Relaxed structures: TiPtGe

The amount of Lu in TiPtGe was varied, by putting it in place of one Pt atom in cells of 48, 24 and 12 atoms. In each cell the atoms and the lattice relaxed.

Lu substituting for Pt in TiPtGe (F-43m), 6.25% Lu, spin-polarized, relaxed in r2SCAN (our DFT code) (doubtful: the cell's symmetry or starting geometry may have kept it from a lower structure):
{"group": "I-43m", "cell": {"a": 11.986}, "sites": [["Ge", "8c", 0.1293, 0.1293, 0.8707], ["Ge", "24g", 0.1236, 0.1236, 0.3756], ["Lu", "2a", 0, 0, 0], ["Pt", "6b", 0, 0, 0.5], ["Pt", "24g", 0.0001, 0.2536, 0.2536], ["Ti", "8c", 0.1354, 0.1354, 0.1354], ["Ti", "24g", 0.1249, 0.3743, 0.3743]]}

Lu substituting for Pt in TiPtGe (F-43m), 6.25% Lu, spin-polarized, relaxed in PBEsol (our DFT code) (doubtful: the cell's symmetry or starting geometry may have kept it from a lower structure):
{"group": "I-43m", "cell": {"a": 11.923}, "sites": [["Ge", "8c", 0.129, 0.129, 0.871], ["Ge", "24g", 0.1236, 0.1236, 0.3753], ["Lu", "2a", 0, 0, 0], ["Pt", "6b", 0, 0, 0.5], ["Pt", "24g", 0, 0.2534, 0.2534], ["Ti", "8c", 0.1346, 0.1346, 0.1346], ["Ti", "24g", 0.1249, 0.3743, 0.3743]]}

Lu substituting for Pt in TiPtGe (F-43m), 12.5% Lu, spin-polarized, relaxed in r2SCAN (our DFT code) (doubtful: the cells may differ in a second way, such as a distortion that only some of them made, so their differences needn't come from the stated change):
24
Lattice="0.0004 5.9645 5.9643 5.965 -0.0004 5.9651 5.9504 5.9506 0.0142" pbc="T T T"
Ge 3.087 3.108 2.798
Ge 6.022 6.041 2.925
Ti 5.881 3.293 3.07
Ti 3.272 5.898 3.066
Pt 7.507 7.527 4.356
Lu 3.345 3.366 5.6
Ti 5.881 5.898 5.676
Ge 9.086 6.06 5.825
Ge 6.041 9.103 5.825
Ge 6.147 3.105 5.858
Ge 3.09 6.167 5.861
Pt 7.561 4.62 7.348
Ti 7.504 7.525 7.408
Pt 10.554 7.525 7.404
Pt 4.603 7.582 7.35
Pt 7.509 10.575 7.407
Ti 6.084 3.084 8.827
Ti 3.068 6.103 8.829
Ge 6.019 6.038 8.895
Ge 9.087 9.104 8.871
Pt 7.566 7.58 10.312
Pt 10.535 10.551 10.344
Ti 6.087 6.103 11.846
Ti 9.049 9.065 11.831

Lu substituting for Pt in TiPtGe (F-43m), 12.5% Lu, spin-polarized, relaxed in PBEsol (our DFT code) (doubtful: the cells may differ in a second way, such as a distortion that only some of them made, so their differences needn't come from the stated change):
24
Lattice="0.0005 5.9293 5.93 5.9297 0.0001 5.9304 5.9134 5.9134 0.0164" pbc="T T T"
Ge 3.067 3.085 2.78
Ge 5.984 6.002 2.912
Ti 5.825 3.282 3.072
Ti 3.264 5.843 3.071
Pt 7.463 7.481 4.338
Lu 3.334 3.351 5.562
Ti 5.825 5.843 5.632
Ge 6.116 3.085 5.83
Ge 9.031 6.025 5.795
Ge 3.067 6.134 5.829
Ge 6.006 9.05 5.794
Pt 7.519 4.6 7.308
Pt 4.582 7.537 7.307
Ti 7.469 7.489 7.356
Pt 10.487 7.481 7.364
Pt 7.463 10.505 7.363
Ti 6.051 3.069 8.775
Ge 5.986 6.004 8.841
Ti 3.05 6.068 8.775
Ge 9.031 9.049 8.82
Pt 7.518 7.537 10.245
Pt 10.47 10.488 10.286
Ti 6.051 6.069 11.776
Ti 8.994 9.012 11.762

Lu substituting for Pt in TiPtGe (F-43m), 25% Lu, spin-polarized, relaxed in r2SCAN (our DFT code) (doubtful: the cell's symmetry or starting geometry may have kept it from a lower structure):
{"group": "P-43m", "cell": {"a": 6.267}, "sites": [["Ge", "4e", 0.2481, 0.2481, 0.2481], ["Lu", "1b", 0.5, 0.5, 0.5], ["Pt", "3d", 0, 0, 0.5], ["Ti", "4e", 0.1756, 0.1756, 0.8244]]}

Lu substituting for Pt in TiPtGe (F-43m), 25% Lu, spin-polarized, relaxed in PBEsol (our DFT code) (doubtful: the cell's symmetry or starting geometry may have kept it from a lower structure):
{"group": "P-43m", "cell": {"a": 6.232}, "sites": [["Ge", "4e", 0.2485, 0.2485, 0.2485], ["Lu", "1b", 0.5, 0.5, 0.5], ["Pt", "3d", 0, 0, 0.5], ["Ti", "4e", 0.1752, 0.1752, 0.8248]]}

Lu substituting for Pt in TiPtGe (F-43m), 25% Lu, spin-polarized, relaxed in r2SCAN+rVV10 (VASP) (doubtful: the cell's symmetry or starting geometry may have kept it from a lower structure):
{"group": "P-43m", "cell": {"a": 6.252}, "sites": [["Ge", "4e", 0.2485, 0.2485, 0.2485], ["Lu", "1b", 0.5, 0.5, 0.5], ["Pt", "3d", 0, 0, 0.5], ["Ti", "4e", 0.1776, 0.1776, 0.8224]]}
